Cubic ZnMgFeH6 from first principles

ZnMgFeH6 was derived from CaMgFeH6 (F-43m; itself made from Mg2FeH6 by substitution) by replacing Ca by Zn.

Structure relaxed by PBEsol in the program VASP. Also run on that structure: G0W0@PBE (VASP). Relaxed separately: the machine-learned potential MACE-MPA-0+D3(BJ).

Computing times, on virtual CPUs of a shared server
Method | k-points | One run
PBEsol (VASP) | 7×7×7 | 19 s on 1 CPU
mBJ (VASP) | 7×7×7 | 1.8 min on 1 CPU
HSE06 (VASP) | 4×4×4 | 19 min on 1 CPU
G0W0@PBE (VASP) | 3×3×3 | 6.5 min on 4 CPUs
MACE-MPA-0+D3(BJ) | n/a | under 1 s on 1 CPU
One run is the wall time to compute the 9-atom cell from scratch, at fixed geometry with those k-points, plus any analysis of its bands, orbitals and charges, which differs between methods.

The G0W0@PBE k-mesh misses a band edge, which was reached by a step of 0.10 eV along the PBEsol bands. The properties listed below are for a state with no moment on Fe.

The crystal is cubic (F-43m). Its primitive cell in POSCAR format:
ZnMgFeH6
1.0
0 0 4.4144
3.1214 -2.2072 2.2072
3.1214 2.2072 2.2072
H Mg Zn Fe
6 1 1 1
Direct
0.2474 0.7526 0.2474
0.7526 0.2474 0.2474
0.2474 0.7526 0.7526
0.7526 0.2474 0.7526
0.7526 0.7526 0.2474
0.2474 0.2474 0.7526
0.25 0.25 0.25
0.75 0.75 0.75
0 0 0

Band gap (eV): PBEsol gives 1.92, G0W0@PBE gives 2.77
Formation energy (eV/atom): PBEsol gives −0.190, MACE-MPA-0+D3(BJ) gives −0.237
Volume per atom (Å³): PBEsol gives 6.76, MACE-MPA-0+D3(BJ) gives 6.65
Mean static permittivity: PBEsol gives 36.6
Bulk modulus (GPa): PBEsol gives 96, MACE-MPA-0+D3(BJ) gives 131

In PBEsol the gap is nearly direct; the valence edge is mainly Fe d; the conduction edge is mainly Fe d. The hybrid HSE06 in the program VASP disagrees on the band gap, giving 3.98 eV.

At 0 K, PBEsol finds it unstable, with imaginary vibration at the zone centre (down to 68i cm⁻¹).